Trigonal LiCdO2 from first principles

This crystal was built from NaCdO2 (R-3m) by replacing Na by Li.

Structure relaxed by PBEsol in the program Quantum ESPRESSO. Relaxed separately: the machine-learned potential SevenNet-l3i5.

Computing times, on virtual CPUs of a shared server
Method | k-points | One run
PBEsol (Quantum ESPRESSO) | 12×12×12 | 81 s on 2 CPUs
LAK (VASP) | 12×12×12 | not given
SevenNet-l3i5 | n/a | under 1 s on 1 CPU
One run is the wall time to compute the 4-atom cell from scratch, at fixed geometry with those k-points, plus any analysis of its bands, orbitals and charges, which differs between methods.

The density of states is a broadened average over interpolated bands, and can be 20% or more from the value at the Fermi level itself. The Fermi velocity is from interpolated bands, which at times puts it 10 to 20% too low.

data_LiCdO2
_symmetry_space_group_name_H-M 'R-3m'
_symmetry_Int_Tables_number 166
_cell_length_a 3.189
_cell_length_b 3.189
_cell_length_c 14.634
_cell_angle_alpha 90
_cell_angle_beta 90
_cell_angle_gamma 120
loop_
_atom_site_label
_atom_site_fract_x
_atom_site_fract_y
_atom_site_fract_z
O1 0 0 0.2551
Li1 0 0 0
Cd1 0 0 0.5

Formation energy (eV/atom): PBEsol gives −1.068, SevenNet-l3i5 gives −1.043
Volume per atom (Å³): PBEsol gives 10.74, SevenNet-l3i5 gives 11.45
Bulk modulus (GPa): SevenNet-l3i5 gives 74
Density of states at E_F (states/eV per atom): PBEsol gives 1.09
Mean Fermi velocity (10⁵ m/s): PBEsol gives 2.0

It has no band gap in PBEsol, and the states at the Fermi level are mainly O p.

At 0 K, SevenNet-l3i5 finds no imaginary vibration in a supercell of 32 atoms.